Computed properties of CdTe5 (P2/m)

CdTe5 was derived from MnTe5 (Cmmm) by replacing Mn by Cd.

Method
Structure relaxed by PBEsol in our DFT code. Relaxed separately: the hybrid HSE06 (our DFT code), MS1 (VASP) and r2SCAN (our DFT code).

Computing times, on virtual CPUs of a shared AMD EPYC server
Method | k-points | One run
PBEsol (our DFT code) | 5×5×5 | 98 s on 1 CPU
OFR2 (VASP) | 5×5×5 | not given
MS1 (VASP) | 5×5×5 | not given
r2SCAN (our DFT code) | 5×5×5 | 48 s on 2 CPUs
HSE06 (our DFT code) | 5×5×5 | 79 s on 12 CPUs
One run is the wall time to compute the 12-atom cell from scratch, at fixed geometry with those k-points, plus any analysis of its bands, orbitals and charges, which differs between methods.

A machine-learned potential finds that this structure, once disturbed, distorts and gains at least 22 meV per atom. The relaxed crystal lies within 0.1 Å of the higher symmetry Cmmm. In a test of crystals so near a higher symmetry, about one in twenty had stopped over 1 meV per atom short of its minimum. PBEsol: This metal's shear constants change too much with the k-mesh or smearing to give. HSE06 tends to make a metal's bands too wide and its moments too large, so a GGA is often nearer to measurement. MS1 is a meta-GGA “made simple”, with one fitted parameter. The density of states is a broadened average over interpolated bands, and can be 20% or more from the value at the Fermi level itself.

Structure
The crystal is monoclinic (P2/m). Its 12-atom cell in POSCAR format:
CdTe5
1.0
-4.2512 -0.0059 -6.1394
-4.2512 -0.0059 6.1394
-2.1105 6.9357 0
Cd Te
2 10
Direct
0 0 0
0.5 0.5 0
0.75 0.25 0
0.8212 0.8212 0.7044
0.6788 0.6788 0.2956
0.5761 0.0761 0.6885
0.4239 0.9239 0.3115
0.25 0.75 0
0.3212 0.3212 0.7044
0.1788 0.1788 0.2956
0.0761 0.5761 0.6885
0.9239 0.4239 0.3115

Properties
Property | PBEsol | HSE06 | MS1 | r2SCAN
Formation energy (eV/atom) | −0.069 | −0.055 | −0.073 | −0.085
Volume per atom (Å³) | 30.18 | 31.46 | 30.92 | 32.05
Bulk modulus (GPa) | 45 | n/a | n/a | 29
Density of states within 0.4 eV of E_F (states/eV per atom) | 0.46 | 0.35 | 0.44 | 0.41

It has no band gap in PBEsol, and the states at the Fermi level are mainly Te p. It has none in HSE06 either. The machine-learned potential SevenNet-l3i5 has no result, as it relaxes the parent to another structure.